Crystal record: ScYAl2N4 (R3m)

This crystal was built from ScInAl2N4 (R3m; itself made from ScN by substitution) by replacing In by Y.

How was it computed?
We optimised the atoms and lattice with plane-wave PBEsol in Quantum ESPRESSO, keeping the symmetry. We then ran r2SCAN (VASP) on the result. For comparison we relaxed it with the machine-learned potential PET-MAD-S 1.6.

Computing times, on virtual CPUs of a shared server
Method | k-points | One run
PBEsol (Quantum ESPRESSO) | 9×9×9 | 2.8 min on 6 CPUs
r2SCAN (VASP) | 9×9×9 | not given
PET-MAD-S 1.6 | n/a | under 1 s on 1 CPU
One run is the wall time to compute the 8-atom cell from scratch, at fixed geometry with those k-points, plus any analysis of its bands, orbitals and charges, which differs between methods.

A mobility here is the drift mobility that phonons alone allow, with no impurities, defects or alloy disorder; a Hall mobility can be 0.6 to 2 times that. It is from the Boltzmann equation at the PBEsol geometry, with bands fitted to a separate HSE06 run and spin–orbit coupling added. The phonons and couplings are PBE's, but their electric fields are screened by a lower permittivity, from a rule tuned to measured ones. In tests it was 0.7 to 1.1 times the highest measured mobility for the purest crystals (Si, Ge, GaAs and InP), and 0.5 to 3 times it for most others. A change of under about 10% can be numerical.

Where are the atoms?
The crystal is trigonal (R3m). Its primitive cell in extended XYZ format, in Å:
8
Lattice="1.5496 2.6839 0 -1.5496 2.6839 0 0 -1.7893 10.0927" pbc="T T T"
N 0 1.789 1.565
N 0 0 3.83
N 0 3.579 6.103
N 0 1.789 8.7
Al 0 3.579 2.666
Al 0 1.789 4.98
Sc 0 0 7.395
Y 0 0 0.086

What does the calculation predict?
Property | Method and value
Band gap (eV) | PBEsol gives 0.24, r2SCAN gives 0.68
Formation energy (eV/atom) | PBEsol gives −1.523, PET-MAD-S 1.6 gives −1.609
Volume per atom (Å³) | PBEsol gives 10.49, PET-MAD-S 1.6 gives 10.57
Electron mobility at 300 K (mean over directions), in cm²/(V s) | PBEsol gives 311

What is known of its stability?
At 0 K, PBEsol finds no imaginary vibration at the zone centre.